Relaxed structures: MoP

In MoP, every P atom was replaced by N or As. Each began in the structure of MoP, and the atoms and the lattice relaxed within its symmetry.

MoP (P-6m2), relaxed in N12 (VASP):
{"group": "P-6m2", "cell": {"a": 3.18, "c": 3.166}, "sites": [["Mo", "1e", "2/3", "1/3", 0], ["P", "1b", 0, 0, 0.5]]}

MoP (P-6m2), relaxed in vdW-DF-cx (SIESTA):
{"group": "P-6m2", "cell": {"a": 3.225, "c": 3.197}, "sites": [["Mo", "1e", "2/3", "1/3", 0], ["P", "1b", 0, 0, 0.5]]}

MoN (P-6m2), relaxed in N12 (VASP):
{"group": "P-6m2", "cell": {"a": 2.837, "c": 2.819}, "sites": [["Mo", "1e", "2/3", "1/3", 0], ["N", "1b", 0, 0, 0.5]]}

MoAs (P-6m2), relaxed in N12 (VASP):
{"group": "P-6m2", "cell": {"a": 3.278, "c": 3.312}, "sites": [["As", "1b", 0, 0, 0.5], ["Mo", "1e", "2/3", "1/3", 0]]}

MoAs (P-6m2), relaxed in LDA (Quantum ESPRESSO):
{"group": "P-6m2", "cell": {"a": 3.303, "c": 3.302}, "sites": [["As", "1b", 0, 0, 0.5], ["Mo", "1e", "2/3", "1/3", 0]]}

MoAs (P-6m2), relaxed in HSE06 (VASP):
{"group": "P-6m2", "cell": {"a": 3.312, "c": 3.314}, "sites": [["As", "1b", 0, 0, 0.5], ["Mo", "1e", "2/3", "1/3", 0]]}

MoAs (P-6m2), relaxed in vdW-DF-cx (SIESTA):
{"group": "P-6m2", "cell": {"a": 3.343, "c": 3.361}, "sites": [["As", "1b", 0, 0, 0.5], ["Mo", "1e", "2/3", "1/3", 0]]}

MoAs (P-6m2), held on the lattice of MoP, relaxed in r2SCAN (VASP):
{"group": "P-6m2", "cell": {"a": 3.238, "c": 3.18}, "sites": [["As", "1b", 0, 0, 0.5], ["Mo", "1e", "2/3", "1/3", 0]]}

MoAs (P-6m2), held on the lattice of MoP, relaxed in PBEsol (VASP):
{"group": "P-6m2", "cell": {"a": 3.209, "c": 3.173}, "sites": [["As", "1b", 0, 0, 0.5], ["Mo", "1e", "2/3", "1/3", 0]]}

MoAs (P-6m2), held on the lattice of MoP, relaxed in N12 (VASP):
{"group": "P-6m2", "cell": {"a": 3.18, "c": 3.166}, "sites": [["As", "1b", 0, 0, 0.5], ["Mo", "1e", "2/3", "1/3", 0]]}

MoAs (P-6m2), held on the lattice of MoP, relaxed in LDA (Quantum ESPRESSO):
{"group": "P-6m2", "cell": {"a": 3.191, "c": 3.155}, "sites": [["As", "1b", 0, 0, 0.5], ["Mo", "1e", "2/3", "1/3", 0]]}

MoAs (P-6m2), held on the lattice of MoP, relaxed in HSE06 (VASP):
{"group": "P-6m2", "cell": {"a": 3.202, "c": 3.168}, "sites": [["As", "1b", 0, 0, 0.5], ["Mo", "1e", "2/3", "1/3", 0]]}
